Relaxed structures: SnSi2Ge3

Biaxial strain was applied to SnSi2Ge3 in the (001) plane. Positive strain is tensile. The atoms and the rest of the lattice relaxed, so that the only stress is the imposed one.

SnSi2Ge3 (Imm2), relaxed in PBE (GPAW):
{"group": "Imm2", "cell": {"a": 4.095, "b": 12.285, "c": 5.809}, "sites": [["Ge", "2b", 0, 0.5, 0.2172], ["Ge", "4d", 0, 0.1778, 0.2659], ["Si", "4d", 0, 0.331, 0.0004], ["Sn", "2a", 0, 0, 0.0002]]}

SnSi2Ge3 (Imm2), -2.4% biaxial strain in the (001) plane, relaxed in PBE (GPAW):
{"group": "Imm2", "cell": {"a": 3.997, "b": 11.99, "c": 5.913}, "sites": [["Ge", "2b", 0, 0.5, 0.2169], ["Ge", "4d", 0, 0.1779, 0.2661], ["Si", "4d", 0, 0.3305, 0.0002], ["Sn", "2a", 0, 0, 0.0005]]}

SnSi2Ge3 (Imm2), -1.2% biaxial strain in the (001) plane, relaxed in PBE (GPAW):
{"group": "Imm2", "cell": {"a": 4.046, "b": 12.137, "c": 5.861}, "sites": [["Ge", "2b", 0, 0.5, 0.7829], ["Ge", "4d", 0, 0.1779, 0.734], ["Si", "4d", 0, 0.3308, 0.9997], ["Sn", "2a", 0, 0, 0.9996]]}

SnSi2Ge3 (Imm2), +1.2% biaxial strain in the (001) plane, relaxed in PBE (GPAW):
{"group": "Imm2", "cell": {"a": 4.145, "b": 12.432, "c": 5.757}, "sites": [["Ge", "2b", 0, 0.5, 0.2173], ["Ge", "4d", 0, 0.1778, 0.2659], ["Si", "4d", 0, 0.3312, 0.0004], ["Sn", "2a", 0, 0, 0.0001]]}

SnSi2Ge3 (Imm2), +2.4% biaxial strain in the (001) plane, relaxed in PBE (GPAW):
{"group": "Imm2", "cell": {"a": 4.194, "b": 12.579, "c": 5.704}, "sites": [["Ge", "2b", 0, 0.5, 0.2174], ["Ge", "4d", 0, 0.1777, 0.2658], ["Si", "4d", 0, 0.3314, 0.0005], ["Sn", "2a", 0, 0, 0]]}

SnSi2Ge3 (Imm2), +2.4% biaxial strain in the (001) plane, other dimensions held, relaxed in PBE (GPAW):
{"group": "Imm2", "cell": {"a": 4.194, "b": 12.579, "c": 5.809}, "sites": [["Ge", "2b", 0, 0.5, 0.2176], ["Ge", "4d", 0, 0.1776, 0.2657], ["Si", "4d", 0, 0.3313, 0.0008], ["Sn", "2a", 0, 0, 0.9996]]}
